Relaxed structures: MgAl2O4

In MgAl2O4, one Al atom in 12 was replaced by Pd or Pt. All runs used one cell of 42 atoms, in which the atoms and the lattice relaxed.

Pd substituting for Al in MgAl2O4 (Cmcm), 1 in 12, spin-polarized, relaxed in HSE06:
42
Lattice="4.2022 4.618 -0.002 -4.2022 4.618 -0.002 0 -0.004 9.3773" pbc="T T T"
O 1.401 4.607 0
Pd -2.801 3.361 0.71
Al 0.015 3.363 0.664
Al 2.786 3.363 0.664
O -1.279 2.018 1.048
O 1.401 2.108 1.006
O -0.122 6.636 1.046
O -0.013 4.152 2.337
O 2.814 4.152 2.337
Mg 1.401 5.6 2.332
Mg -0.011 1.038 2.387
Mg -1.39 5.656 2.385
O -2.801 4.253 2.457
O -1.41 2.14 3.67
O 1.401 2.141 3.664
O 0.009 6.758 3.668
Al 0 3.383 4.007
Al 2.801 3.383 4.007
Al -2.801 3.368 4.055
O -0.007 0.01 4.704
O -1.394 4.628 4.702
O 1.401 4.631 4.663
Al -2.801 5.876 5.372
Al 0 5.873 5.369
Al 2.801 5.873 5.369
O 0.002 2.499 5.713
O -1.403 7.117 5.711
O 1.401 7.117 5.739
Mg -1.377 3.628 7.04
Mg 1.401 3.602 7.035
O -2.801 5.061 7.024
O 0.02 5.076 7.009
O 2.781 5.076 7.009
Mg -0.024 8.246 7.038
O 0.001 2.491 8.322
O -1.402 7.109 8.32
O 1.401 7.056 8.345
Al -0.018 5.835 8.682
Al 2.819 5.835 8.682
Al -2.801 5.859 8.679
O -1.306 4.636 9.279
O 4.108 4.636 9.279

Pd substituting for Al in MgAl2O4 (Cmcm), 1 in 12, spin-polarized, relaxed in PBEsol:
42
Lattice="4.2183 4.6346 -0.0029 -4.2183 4.6346 -0.0029 0 -0.0058 9.4018" pbc="T T T"
O 1.406 4.626 -0.002
Pd -2.812 3.375 0.715
Al 0.012 3.378 0.665
Al 2.801 3.378 0.665
O -1.283 2.017 1.05
O 1.406 2.113 1.013
O -0.123 6.652 1.047
O -0.013 4.168 2.342
O 2.825 4.168 2.342
Mg 1.406 5.628 2.325
Mg -0.01 1.041 2.394
Mg -1.397 5.676 2.391
O -2.812 4.273 2.472
O -1.415 2.143 3.676
O 1.406 2.143 3.671
O 0.009 6.777 3.673
Al 0.001 3.396 4.016
Al 2.811 3.396 4.016
Al -2.812 3.377 4.065
O -0.007 0.008 4.718
O -1.399 4.643 4.715
O 1.406 4.646 4.676
Al -2.812 5.895 5.387
Al 0 5.891 5.382
Al 2.812 5.891 5.382
O 0.001 2.51 5.73
O -1.407 7.144 5.727
O 1.406 7.143 5.757
O -2.812 5.077 7.043
O 0.021 5.092 7.027
O 2.791 5.092 7.027
Mg -1.383 3.638 7.058
Mg 1.406 3.609 7.057
Mg -0.023 8.273 7.055
O 0.001 2.501 8.342
O -1.408 7.136 8.339
O 1.406 7.086 8.353
Al -2.812 5.871 8.707
Al -0.014 5.858 8.699
Al 2.826 5.858 8.699
O -1.309 4.652 9.302
O 4.122 4.652 9.302

Pd substituting for Al in MgAl2O4 (Cmcm), 1 in 12, spin-polarized, relaxed in r2SCAN:
42
Lattice="4.2085 4.625 -0.0022 -4.2085 4.625 -0.0022 0 -0.0045 9.3938" pbc="T T T"
O 1.403 4.614 0
Pd -2.806 3.369 0.718
Al 0.015 3.369 0.665
Al 2.791 3.369 0.665
O -1.274 2.014 1.049
O 1.403 2.111 1.008
O -0.128 6.639 1.047
O -0.014 4.159 2.34
O 2.819 4.159 2.34
Mg 1.403 5.614 2.329
Mg -0.011 1.044 2.395
Mg -1.392 5.669 2.393
O -2.806 4.269 2.476
O -1.412 2.144 3.676
O 1.403 2.145 3.67
O 0.009 6.769 3.674
Al 0 3.39 4.013
Al 2.805 3.39 4.013
Al -2.806 3.372 4.066
O -0.008 0.01 4.714
O -1.395 4.635 4.712
O 1.403 4.638 4.672
Al -2.806 5.884 5.383
Al 0 5.881 5.38
Al 2.806 5.881 5.38
O 0.002 2.502 5.723
O -1.405 7.127 5.721
O 1.403 7.126 5.75
Mg 1.403 3.602 7.046
O -2.806 5.068 7.036
O 0.021 5.082 7.02
O 2.785 5.082 7.02
Mg -1.379 3.631 7.056
Mg -0.024 8.256 7.054
O 0.002 2.493 8.335
O -1.404 7.118 8.333
O 1.403 7.063 8.348
Al -0.016 5.844 8.693
Al 2.822 5.844 8.693
Al -2.806 5.865 8.694
O -1.303 4.643 9.289
O 4.109 4.643 9.289

Pd substituting for Al in MgAl2O4 (Cmcm), 1 in 12, spin-polarized, relaxed in r2SCAN+D3(BJ):
42
Lattice="4.1931 4.6088 -0.0025 -4.1931 4.6088 -0.0025 0 -0.0052 9.3601" pbc="T T T"
O 1.398 4.598 -0.002
Pd -2.795 3.358 0.716
Al 0.014 3.359 0.662
Al 2.781 3.359 0.662
O -1.27 2.005 1.047
O 1.398 2.101 1.007
O -0.128 6.613 1.045
O -0.014 4.145 2.331
O 2.809 4.145 2.331
Mg 1.398 5.598 2.321
Mg -0.01 1.043 2.386
Mg -1.387 5.652 2.384
O -2.795 4.255 2.468
O -1.407 2.134 3.66
O 1.398 2.136 3.655
O 0.009 6.743 3.657
Al 0 3.379 3.998
Al 2.795 3.379 3.998
Al -2.795 3.361 4.052
O -0.008 0.01 4.697
O -1.39 4.619 4.694
O 1.398 4.622 4.654
Al -2.795 5.862 5.363
Al 0 5.859 5.36
Al 2.796 5.859 5.36
O 0.001 2.495 5.705
O -1.399 7.104 5.702
O 1.398 7.103 5.731
Mg -1.375 3.614 7.03
Mg 1.398 3.586 7.022
O -2.795 5.048 7.01
O 0.021 5.063 6.994
O 2.774 5.063 6.994
Mg -0.023 8.223 7.028
O 0.001 2.485 8.304
O 1.398 7.04 8.313
O -1.399 7.094 8.301
Al -2.795 5.841 8.663
Al -0.015 5.822 8.661
Al 2.811 5.822 8.661
O -1.299 4.626 9.255
O 4.095 4.626 9.255

Pt substituting for Al in MgAl2O4 (Cmcm), 1 in 12, spin-polarized, relaxed in HSE06:
42
Lattice="4.2132 4.6244 0.002 -4.2132 4.6244 0.002 0 0.0041 9.3908" pbc="T T T"
O 1.404 4.611 0.006
Pt -2.809 3.36 0.732
Al 0.023 3.365 0.665
Al 2.786 3.365 0.665
O 1.404 2.108 1.003
O -1.253 2.005 1.051
O -0.151 6.63 1.053
O -0.014 4.157 2.343
O 2.823 4.157 2.343
Mg 1.404 5.603 2.35
Mg -0.012 1.046 2.409
Mg -1.393 5.67 2.411
O -2.809 4.28 2.492
O -1.414 2.151 3.679
O 1.404 2.153 3.675
O 0.01 6.776 3.681
Al 0 3.395 4.017
Al 2.809 3.395 4.017
Al -2.809 3.379 4.072
O -0.01 0.019 4.716
O -1.394 4.643 4.718
O 1.404 4.646 4.668
Al -2.809 5.893 5.386
Al 0 5.889 5.382
Al 2.809 5.889 5.382
O 0.002 2.509 5.721
O -1.407 7.133 5.723
O 1.404 7.133 5.752
Mg 1.404 3.615 7.045
O -2.809 5.074 7.038
O 0.023 5.09 7.018
O 2.786 5.09 7.018
Mg -1.378 3.645 7.051
Mg -0.026 8.269 7.053
O 0.003 2.5 8.331
O -1.407 7.124 8.333
O 1.404 7.061 8.362
Al -0.019 5.848 8.691
Al 2.828 5.848 8.691
Al -2.809 5.877 8.691
O -1.295 4.645 9.276
O 4.104 4.645 9.276

Pt substituting for Al in MgAl2O4 (Cmcm), 1 in 12, spin-polarized, relaxed in PBEsol:
42
Lattice="4.2286 4.6404 0.001 -4.2286 4.6404 0.001 0 0.0021 9.4134" pbc="T T T"
O 1.41 4.631 0.003
Pt -2.819 3.373 0.735
Al 0.02 3.38 0.667
Al 2.799 3.38 0.667
O 1.41 2.112 1.011
O -1.259 2.006 1.052
O -0.15 6.646 1.053
O -0.014 4.173 2.348
O 2.833 4.173 2.348
Mg 1.41 5.631 2.344
Mg -0.01 1.048 2.415
Mg -1.399 5.688 2.416
O -2.819 4.297 2.502
O -1.419 2.153 3.683
O 1.41 2.155 3.681
O 0.009 6.794 3.684
Al 0.001 3.406 4.025
Al 2.818 3.406 4.025
Al -2.819 3.387 4.081
O -0.01 0.016 4.728
O -1.399 4.657 4.729
O 1.41 4.66 4.68
Al -2.819 5.911 5.4
Al 0 5.906 5.393
Al 2.819 5.906 5.393
O 0.001 2.519 5.737
O -1.411 7.16 5.738
O 1.41 7.159 5.769
O 0.024 5.104 7.035
O 2.795 5.104 7.035
Mg 1.41 3.621 7.065
Mg -1.384 3.653 7.065
O -2.819 5.089 7.055
Mg -0.025 8.294 7.066
O 0.003 2.51 8.349
O 1.41 7.091 8.37
O -1.413 7.15 8.35
Al -2.819 5.889 8.717
Al -0.016 5.87 8.707
Al 2.835 5.87 8.707
O -1.299 4.66 9.299
O 4.118 4.66 9.299

Pt substituting for Al in MgAl2O4 (Cmcm), 1 in 12, spin-polarized, relaxed in r2SCAN:
42
Lattice="4.2185 4.6301 0.002 -4.2185 4.6301 0.002 0 0.004 9.4053" pbc="T T T"
O 1.406 4.618 0.006
Pt -2.812 3.365 0.74
Al 0.023 3.371 0.666
Al 2.789 3.371 0.666
O 1.406 2.11 1.006
O -1.25 2.003 1.051
O -0.157 6.633 1.053
O -0.015 4.164 2.346
O 2.827 4.164 2.346
Mg 1.406 5.616 2.347
Mg -0.012 1.051 2.416
Mg -1.395 5.681 2.418
O -2.812 4.293 2.508
O -1.416 2.155 3.684
O 1.406 2.157 3.68
O 0.01 6.785 3.686
Al 0 3.401 4.022
Al 2.812 3.401 4.022
Al -2.812 3.382 4.081
O -0.011 0.019 4.724
O -1.395 4.649 4.726
O 1.406 4.652 4.675
Al -2.812 5.899 5.396
Al 0 5.895 5.391
Al 2.813 5.895 5.391
O 0.002 2.511 5.73
O -1.408 7.141 5.732
O 1.406 7.141 5.762
O -2.812 5.079 7.048
O 0.024 5.094 7.028
O 2.789 5.094 7.028
Mg -1.38 3.646 7.065
Mg 1.406 3.615 7.054
Mg -0.026 8.276 7.067
O 0.003 2.502 8.343
O -1.409 7.132 8.345
O 1.406 7.067 8.367
Al -2.812 5.882 8.704
Al -0.018 5.855 8.701
Al 2.83 5.855 8.701
O -1.293 4.651 9.286
O 4.105 4.651 9.286

Pt substituting for Al in MgAl2O4 (Cmcm), 1 in 12, spin-polarized, relaxed in r2SCAN+D3(BJ):
42
Lattice="4.2035 4.6145 0.0013 -4.2035 4.6145 0.0013 0 0.0026 9.3721" pbc="T T T"
O 1.401 4.602 0.003
Pt -2.802 3.354 0.739
Al 0.022 3.359 0.663
Al 2.78 3.359 0.663
O 1.401 2.1 1.005
O -1.244 1.991 1.05
O -0.157 6.606 1.051
O -0.016 4.15 2.336
O 2.818 4.15 2.336
Mg 1.401 5.6 2.338
Mg -0.011 1.05 2.409
Mg -1.391 5.664 2.41
O -2.802 4.28 2.5
O -1.411 2.146 3.668
O 1.401 2.149 3.665
O 0.01 6.76 3.67
Al 0 3.391 4.007
Al 2.802 3.391 4.007
Al -2.802 3.372 4.068
O -0.011 0.019 4.707
O -1.39 4.633 4.708
O 1.401 4.637 4.657
Al -2.802 5.878 5.376
Al 0 5.874 5.371
Al 2.802 5.874 5.371
O 0.002 2.505 5.712
O -1.403 7.119 5.713
O 1.401 7.118 5.744
Mg -1.375 3.63 7.041
Mg 1.401 3.598 7.031
O -2.802 5.061 7.021
O 0.024 5.076 7.002
O 2.778 5.076 7.002
Mg -0.026 8.245 7.043
O 0.003 2.494 8.311
O 1.401 7.045 8.334
O -1.405 7.108 8.312
Al -0.017 5.834 8.669
Al 2.819 5.834 8.669
Al -2.802 5.856 8.674
O -1.29 4.633 9.248
O 4.092 4.633 9.248
